Relaxed structures: SnPt2SSe5

In SnPt2SSe5, a fraction x of the Se atoms was replaced by Te. Every composition used one cell of 9 atoms with 5 of these sites, and the atoms and the lattice relaxed.

SnPt2SSe5 (Cm), relaxed in r2SCAN+D3(BJ):
{"group": "Cm", "cell": {"a": 19.263, "b": 3.722, "c": 5.693, "beta": 90.58}, "sites": [["Pt", "2a", 0.1695, 0.5, 0.9926], ["Pt", "2a", 0.3303, 0, 0.0089], ["S", "2a", 0.2236, 0, 0.7902], ["Se", "2a", 0.0636, 0.5, 0.7263], ["Se", "2a", 0.1203, 0, 0.2328], ["Se", "2a", 0.2767, 0.5, 0.2412], ["Se", "2a", 0.3773, 0.5, 0.7596], ["Se", "2a", 0.4386, 0, 0.2591], ["Sn", "2a", 0.5, 0.5, 0.9894]]}

SnPt2SSe5 (Cm), relaxed in rVV10:
{"group": "Cm", "cell": {"a": 19.832, "b": 3.824, "c": 5.501, "beta": 90.57}, "sites": [["Pt", "2a", 0.1698, 0.5, 0.9901], ["Pt", "2a", 0.33, 0, 0.0107], ["S", "2a", 0.224, 0, 0.7793], ["Se", "2a", 0.0642, 0.5, 0.7114], ["Se", "2a", 0.1212, 0, 0.2426], ["Se", "2a", 0.2763, 0.5, 0.2545], ["Se", "2a", 0.3768, 0.5, 0.749], ["Se", "2a", 0.4377, 0, 0.2729], ["Sn", "2a", 0.0001, 0, 0.9895]]}

SnPt2STe2Se3 (Cm), relaxed in rVV10 (doubtful: it relaxed to a cell whose proportions differ from the given one's by over 8%):
{"group": "Cm", "cell": {"a": 20.45, "b": 3.957, "c": 5.542, "beta": 90.47}, "sites": [["Pt", "2a", 0.1711, 0.5, 0.9953], ["Pt", "2a", 0.3283, 0, 0.0028], ["S", "2a", 0.2236, 0, 0.7843], ["Se", "2a", 0.0667, 0.5, 0.7265], ["Se", "2a", 0.2769, 0.5, 0.2455], ["Se", "2a", 0.4343, 0, 0.2593], ["Sn", "2a", 0.0004, 0, 0.9928], ["Te", "2a", 0.1236, 0, 0.2755], ["Te", "2a", 0.3751, 0.5, 0.7181]]}

SnPt2STe3Se2 (Cm), relaxed in rVV10 (doubtful: it relaxed to a cell whose proportions differ from the given one's by over 8%):
{"group": "Cm", "cell": {"a": 20.804, "b": 3.954, "c": 5.582, "beta": 90.45}, "sites": [["Pt", "2a", 0.1713, 0.5, 0.0216], ["Pt", "2a", 0.3284, 0, 0.9755], ["S", "2a", 0.227, 0, 0.2086], ["Se", "2a", 0.1218, 0, 0.7836], ["Se", "2a", 0.3741, 0.5, 0.2362], ["Sn", "2a", 0, 0, 0.0243], ["Te", "2a", 0.069, 0.5, 0.3348], ["Te", "2a", 0.2725, 0.5, 0.7155], ["Te", "2a", 0.4359, 0, 0.6998]]}

SnPt2STe4Se (Cm), relaxed in rVV10:
{"group": "Cm", "cell": {"a": 20.979, "b": 4.06, "c": 5.612, "beta": 90.84}, "sites": [["Pt", "2a", 0.1716, 0.5, 0.0157], ["Pt", "2a", 0.3294, 0, 0.9892], ["S", "2a", 0.2276, 0, 0.2047], ["Se", "2a", 0.433, 0, 0.7379], ["Sn", "2a", 0.4971, 0.5, 0.0002], ["Te", "2a", 0.0673, 0.5, 0.3078], ["Te", "2a", 0.1226, 0, 0.7453], ["Te", "2a", 0.2754, 0.5, 0.7276], ["Te", "2a", 0.3761, 0.5, 0.2716]]}

SnPt2STe5 (Cm), relaxed in rVV10:
{"group": "Cm", "cell": {"a": 21.356, "b": 4.096, "c": 5.635, "beta": 90.21}, "sites": [["Pt", "2a", 0.1722, 0.5, 0.0208], ["Pt", "2a", 0.3267, 0, 0.9821], ["S", "2a", 0.2263, 0, 0.2068], ["Sn", "2a", 0.0005, 0, 0.017], ["Te", "2a", 0.0694, 0.5, 0.3187], ["Te", "2a", 0.1246, 0, 0.7549], ["Te", "2a", 0.2736, 0.5, 0.7273], ["Te", "2a", 0.3729, 0.5, 0.2595], ["Te", "2a", 0.4339, 0, 0.713]]}
